Relaxed structures: PdPtGe

In PdPtGe, one Ge atom in 9 (next to 4 Pd and 5 Pt) was replaced by As or Pb. All runs used one cell of 27 atoms, in which the atoms and the lattice relaxed.

PdPtGe (Cm), relaxed in PBEsol (Quantum ESPRESSO):
{"group": "Cm", "cell": {"a": 6.654, "b": 11.443, "c": 3.537, "beta": 90.03}, "sites": [["Ge", "2a", 0.0026, 0, 0.4999], ["Ge", "4b", 0.4988, 0.1635, 0.0006], ["Pd", "2a", 0.2347, 0.5, 0.9995], ["Pd", "4b", 0.3028, 0.3057, 0.4997], ["Pt", "2a", 0.3935, 0, 0.5], ["Pt", "4b", 0.133, 0.1373, 0]]}

PdPtGe (Cm), relaxed in optB88-vdW (CP2K):
{"group": "Cm", "cell": {"a": 6.793, "b": 11.62, "c": 3.651, "beta": 90.01}, "sites": [["Ge", "2a", 0.0045, 0, 0.4995], ["Ge", "4b", 0.4978, 0.1627, 0.0016], ["Pd", "2a", 0.2359, 0.5, 0.9992], ["Pd", "4b", 0.3024, 0.3063, 0.4995], ["Pt", "2a", 0.3936, 0, 0.5004], ["Pt", "4b", 0.1328, 0.1383, 0.9993]]}

As substituting for Ge (next to 4 Pd and 5 Pt) in PdPtGe (Cm), 1 in 9, relaxed in PBEsol (Quantum ESPRESSO):
27
Lattice="-3.5193 -5.748 -3.337 3.5193 -5.748 3.337 -3.5179 0 6.6725" pbc="T T T"
Pd -3.529 -5.748 -1.556
Ge -3.517 -7.633 0.006
Ge -0.002 -7.624 0.011
Ge -3.517 -3.863 0.006
Ge -0.002 -3.872 0.011
Pt -5.274 -5.748 0.715
Pt -1.761 -5.748 0.72
Pd -1.761 -9.27 1.316
Pd -1.761 -2.226 1.316
Pt -3.512 -7.344 2.442
Pt 0.002 -7.334 2.445
Pt -3.512 -4.152 2.442
Pt 0.002 -4.162 2.445
As -5.28 -5.748 3.314
Ge -1.75 -5.748 3.317
Ge 1.752 -5.748 3.316
Pd -5.277 -7.974 4.655
Pd -1.757 -7.97 4.653
Pd -5.277 -3.522 4.655
Pd -1.757 -3.526 4.653
Pd -3.516 -5.748 5.117
Pd 0.005 -5.748 5.111
Pt -3.525 -9.898 5.777
Pt -3.525 -1.598 5.777
Ge -0.001 -7.623 6.676
Ge -0.001 -3.873 6.676
Pt -1.757 -5.748 7.391

As substituting for Ge (next to 4 Pd and 5 Pt) in PdPtGe (Cm), 1 in 9, relaxed in optB88-vdW (CP2K):
27
Lattice="-3.6344 -5.8462 -3.4018 3.6344 -5.8462 3.4018 -3.6333 0 6.8025" pbc="T T T"
Pd -3.652 -5.846 -1.588
Ge -3.634 -7.756 0.011
Ge -0.003 -7.741 0.018
Ge -0.003 -3.951 0.018
Ge -3.634 -3.937 0.011
Pt -5.45 -5.846 0.733
Pt -1.822 -5.846 0.733
Pd -1.815 -9.436 1.345
Pd -1.815 -2.257 1.345
Pt -3.623 -7.489 2.49
Pt 0.004 -7.468 2.495
Pt -3.623 -4.203 2.49
Pt 0.004 -4.224 2.495
As -5.455 -5.846 3.363
Ge -1.811 -5.846 3.366
Ge 1.816 -5.846 3.366
Pd -1.813 -8.095 4.748
Pd -1.813 -3.598 4.748
Pd -5.453 -8.097 4.752
Pd -5.453 -3.595 4.752
Pd -3.626 -5.846 5.211
Pd 0.009 -5.846 5.198
Pt -3.644 -10.046 5.888
Pt -3.644 -1.646 5.888
Ge -0.002 -7.74 6.81
Ge -0.002 -3.952 6.81
Pt -1.811 -5.846 7.536

Pb substituting for Ge (next to 4 Pd and 5 Pt) in PdPtGe (Cm), 1 in 9, relaxed in PBEsol (Quantum ESPRESSO):
27
Lattice="-3.4779 -5.8591 -3.3949 3.4779 -5.8591 3.3949 -3.4792 0 6.7911" pbc="T T T"
Pd -3.547 -5.859 -1.445
Ge -0.015 -7.764 0.069
Ge -0.015 -3.954 0.069
Pt -5.275 -5.859 0.683
Pt -1.758 -5.859 0.752
Pd -1.667 -9.489 1.297
Pd -1.667 -2.229 1.297
Pt -3.351 -7.617 2.427
Pt -3.351 -4.102 2.427
Pt -0.012 -7.424 2.517
Pt -0.012 -4.294 2.517
Ge -0.033 -9.744 3.394
Pb -5.196 -5.859 3.382
Ge -1.804 -5.859 3.38
Ge 1.829 -5.859 3.364
Ge -0.033 -1.974 3.394
Pd -1.727 -8.114 4.728
Pd -1.727 -3.604 4.728
Pd -5.31 -8.149 4.77
Pd -5.31 -3.57 4.77
Pd 0.008 -5.859 5.141
Pd -3.38 -5.859 5.348
Pt -3.55 -9.967 5.797
Pt -3.55 -1.751 5.797
Ge -0.021 -7.721 6.756
Ge -0.021 -3.997 6.756
Pt -1.694 -5.859 7.567

Pb substituting for Ge (next to 4 Pd and 5 Pt) in PdPtGe (Cm), 1 in 9, relaxed in optB88-vdW (CP2K):
27
Lattice="-3.6473 -5.915 -3.4535 3.6473 -5.915 3.4535 -3.6494 0 6.9093" pbc="T T T"
Pd -3.717 -5.915 -1.505
Ge -0.044 -7.838 0.073
Ge -0.044 -3.992 0.073
Pt -5.562 -5.915 0.64
Pt -1.84 -5.915 0.727
Pd -1.742 -9.592 1.285
Pd -1.742 -2.238 1.285
Pt -3.438 -7.711 2.476
Pt -3.438 -4.12 2.476
Pt -0.021 -7.507 2.555
Pt -0.021 -4.323 2.555
Pb -5.397 -5.915 3.416
Ge -1.858 -5.915 3.417
Ge 1.91 -5.915 3.396
Ge -0.111 -9.862 3.464
Ge -0.111 -1.968 3.464
Pd -1.782 -8.214 4.827
Pd -1.782 -3.616 4.827
Pd -5.568 -8.2 4.97
Pd -5.568 -3.63 4.97
Pd 0.009 -5.915 5.201
Pd -3.489 -5.915 5.42
Pt -3.7 -10.07 5.898
Pt -3.7 -1.76 5.898
Ge -0.091 -7.778 6.883
Ge -0.091 -4.052 6.883
Pt -1.801 -5.915 7.704
